Relaxed structures: CaNi2SiAs

One point defect at a time was put into CaNi2SiAs: Ni vacancy; As-on-Ni antisite; As interstitial. The perfect cell has 25 atoms. Its lattice was held, and the atoms relaxed.

A neutral Ni vacancy in CaNi2SiAs (I4mm), 25-atom cell, relaxed in r2SCAN:
24
Lattice="1.9972 5.9917 4.8825 -5.9917 1.9972 4.8825 5.9917 -1.9972 4.8825" pbc="T T T"
Ni 1.997 0 2.384
Ni 0.04 1.983 2.413
As 0.023 -0.001 3.704
Ca -2.024 1.996 4.827
Ca 2.005 1.989 4.92
Si -3.99 3.991 6.141
Si 3.99 3.998 6.141
Si 4.02 0.013 6.234
Si 0 3.994 6.195
Ni -0.06 1.997 7.272
Ni 4.005 2.033 7.287
Ni -2.008 3.975 7.28
Ni 2.008 4.014 7.28
Ni 0.06 5.992 7.272
As 1.986 1.968 8.489
As 5.992 1.997 8.547
As -1.986 6.021 8.489
As -2.02 1.998 8.586
Ca 0.026 0.001 9.71
Ca 0 3.994 9.75
Ca 3.987 4.003 9.803
Si 1.971 5.979 11.116
Ni 1.986 3.959 12.169
Ni -0.04 6.006 12.178

A neutral Ni vacancy in CaNi2SiAs (I4mm), 25-atom cell, relaxed in PBEsol:
24
Lattice="1.9868 5.9604 4.8467 -5.9604 1.9868 4.8467 5.9604 -1.9868 4.8467" pbc="T T T"
Ni 1.987 0 2.371
Ni 0.023 1.975 2.393
As 0.03 -0.003 3.679
Ca -1.999 1.983 4.804
Ca 1.995 1.988 4.872
Si -3.975 3.961 6.079
Si 0 3.974 6.145
Si 3.975 3.986 6.079
Si 3.949 0.016 6.204
Ni -0.067 1.99 7.23
Ni 3.99 2.036 7.236
Ni -2.002 3.963 7.232
Ni 2.002 3.985 7.232
Ni 0.067 5.957 7.23
As 1.973 1.926 8.405
As -1.973 6.021 8.405
As -2.017 1.99 8.526
As 5.96 1.987 8.487
Ca 0.012 0.004 9.651
Ca 0 3.974 9.681
Ca 3.965 3.972 9.719
Si 2.011 5.944 11.051
Ni 1.971 3.925 12.083
Ni -0.023 5.972 12.087

A neutral As-on-Ni antisite in CaNi2SiAs (I4mm), 25-atom cell, relaxed in r2SCAN:
25
Lattice="1.9972 5.9917 4.8825 -5.9917 1.9972 4.8825 5.9917 -1.9972 4.8825" pbc="T T T"
Ni 1.997 0 2.397
Ni 0.047 1.996 2.44
Ca 1.967 1.994 4.847
Ca -2.043 2.02 4.858
Si 4.187 -0.022 6.102
Si 0 3.994 6.145
Si -3.976 4.011 6.221
Si 3.976 3.978 6.221
As 1.997 0 7.156
Ni 0.017 2.009 7.26
Ni 3.973 1.967 7.291
Ni -1.968 3.979 7.27
Ni 1.968 4.01 7.27
Ni -0.017 5.98 7.26
As -1.987 2.003 8.541
As 1.987 5.986 8.541
As 5.992 1.997 8.556
As 1.992 2.179 8.678
As -1.992 5.81 8.678
Ca 4.024 3.998 9.73
Ca -3.949 7.966 9.74
Ca 0 3.994 9.787
Si 1.804 6.014 10.985
Ni 2.019 4.024 12.173
Ni -0.047 5.993 12.205

A neutral As-on-Ni antisite in CaNi2SiAs (I4mm), 25-atom cell, relaxed in PBEsol:
25
Lattice="1.9868 5.9604 4.8467 -5.9604 1.9868 4.8467 5.9604 -1.9868 4.8467" pbc="T T T"
Ni 1.987 0 2.386
Ni 0.048 1.987 2.431
Ca -2.031 2.009 4.825
Ca 1.959 1.979 4.815
Si 4.172 -0.021 6.048
Si 0 3.974 6.091
Si -3.957 3.99 6.171
Si 3.957 3.957 6.171
As 1.987 0 7.122
Ni 0.023 1.995 7.212
Ni 3.95 1.953 7.242
Ni -1.957 3.957 7.212
Ni 1.957 3.99 7.212
Ni -0.023 5.952 7.212
As -1.975 1.996 8.473
As 5.96 1.987 8.491
As 1.975 5.951 8.473
As 1.982 2.167 8.608
As -1.982 5.78 8.608
Ca 0 3.974 9.713
Ca 4.001 3.981 9.662
Ca -3.929 7.925 9.672
Si 1.788 5.981 10.895
Ni 2.011 4.007 12.089
Ni -0.048 5.96 12.125

A neutral As interstitial in CaNi2SiAs (I4mm), 25-atom cell, relaxed in r2SCAN:
26
Lattice="1.9972 5.9917 4.8825 -5.9917 1.9972 4.8825 5.9917 -1.9972 4.8825" pbc="T T T"
Ni 0.117 2.027 2.383
Ni 2.026 0.051 2.455
As -0.023 0.071 3.676
Ca -1.993 1.999 4.834
Ca 1.713 5.809 4.886
Ca 2.008 1.977 4.976
Si -0.03 0.065 6.067
Si 3.973 -0.098 6.201
Si 0.009 3.931 6.176
Si 3.975 3.971 6.203
Ni 4.201 1.896 7.143
Si -3.57 4.397 7.124
Ni 1.946 -0.056 7.196
Ni -0.11 1.924 7.24
Ni 1.981 4.272 7.179
Ni -0.055 5.938 7.313
Ni -1.598 3.884 7.658
As 2.096 2.151 7.922
As 5.898 1.978 8.614
As -2.018 6.011 8.607
As -2.02 1.889 8.654
Ca 3.879 3.921 9.749
Ca 0.103 3.972 9.826
As 1.62 1.486 10.189
Ni -0.032 6.033 12.119
Ni 1.87 4.4 12.368

A neutral As interstitial in CaNi2SiAs (I4mm), 25-atom cell, relaxed in PBEsol:
26
Lattice="1.9868 5.9604 4.8467 -5.9604 1.9868 4.8467 5.9604 -1.9868 4.8467" pbc="T T T"
Ni 0.111 2.013 2.342
Ni 1.996 0.051 2.425
As -0.025 0.102 3.659
Ca -1.981 1.992 4.822
Ca 2 1.97 4.926
Ca 1.681 5.777 4.853
Si -0.03 0.064 6.031
Si 0.01 3.893 6.142
Si 3.945 -0.105 6.158
Si 3.95 3.955 6.154
Si -3.55 4.351 7.044
Ni 4.221 1.885 7.069
Ni 1.965 4.298 7.124
Ni 1.929 -0.042 7.175
Ni -0.098 1.892 7.235
Ni -0.062 5.907 7.28
Ni -1.586 3.856 7.618
As 2.125 2.184 7.819
As -2.015 5.979 8.549
As -2.033 1.869 8.591
As 5.877 1.952 8.565
Ca 3.856 3.898 9.684
Ca 0.12 3.956 9.748
As 1.597 1.465 10.056
Ni -0.037 5.985 12.043
Ni 1.863 4.362 12.278
